Relaxed structures: Sc3In2N5

One point defect at a time was put into Sc3In2N5: N vacancy (next to 3 In and 3 Sc); In vacancy; N interstitial. The perfect cell has 30 atoms. Its lattice was held, and the atoms relaxed.

A neutral In vacancy in Sc3In2N5 (C2/m), 30-atom cell, spin-polarized, relaxed in PBEsol (VASP):
29
Lattice="-5.3264 -4.8324 -0.0314 -5.3264 4.8324 -0.0314 3.8334 0 -6.8319" pbc="T T T"
Sc -6.815 0 -6.852
Sc -1.478 -1.589 -6.816
Sc -1.478 1.589 -6.816
N -2.978 0 -6.337
N -2.94 -3.202 -6.247
N -2.94 3.202 -6.247
Sc -4.318 -1.576 -5.5
Sc -4.318 1.576 -5.5
Sc 0.881 0 -5.449
N -0.392 -1.669 -4.936
N -5.784 0 -4.876
N -0.392 1.669 -4.936
In -1.945 -3.135 -4.166
In -1.945 3.135 -4.166
N -3.499 -1.715 -3.387
N 1.92 0 -3.442
N -3.499 1.715 -3.387
In -4.956 -3.276 -2.775
In -4.798 0 -2.772
In -4.956 3.276 -2.775
N -6.362 -1.611 -2.035
N -6.362 1.611 -2.035
N -1.013 0 -1.882
Sc -2.433 -1.595 -1.411
Sc -7.771 0 -1.442
Sc -2.433 1.595 -1.411
N -3.859 -3.232 -0.634
N -3.86 0 -0.645
N -3.859 3.232 -0.634

A neutral N interstitial in Sc3In2N5 (C2/m), 30-atom cell, spin-polarized, relaxed in PBEsol (VASP):
{"group": "C2/m", "cell": {"a": 10.653, "b": 9.665, "c": 7.834, "beta": 118.96}, "sites": [["In", "4i", 0.1024, 0, 0.9023], ["In", "8j", 0.1024, 0.3206, 0.8801], ["N", "4g", 0, 0.1688, 0], ["N", "4i", 0.012, 0.5, 0.9257], ["N", "4i", 0.1023, 0, 0.4062], ["N", "4i", 0.2059, 0.5, 0.784], ["N", "8j", 0.1069, 0.3292, 0.4194], ["N", "8j", 0.2052, 0.1616, 0.7915], ["Sc", "2d", 0, 0.5, 0.5], ["Sc", "4h", 0, 0.167, 0.5], ["Sc", "4i", 0.2089, 0.5, 0.316], ["Sc", "8j", 0.1983, 0.1672, 0.302]]}
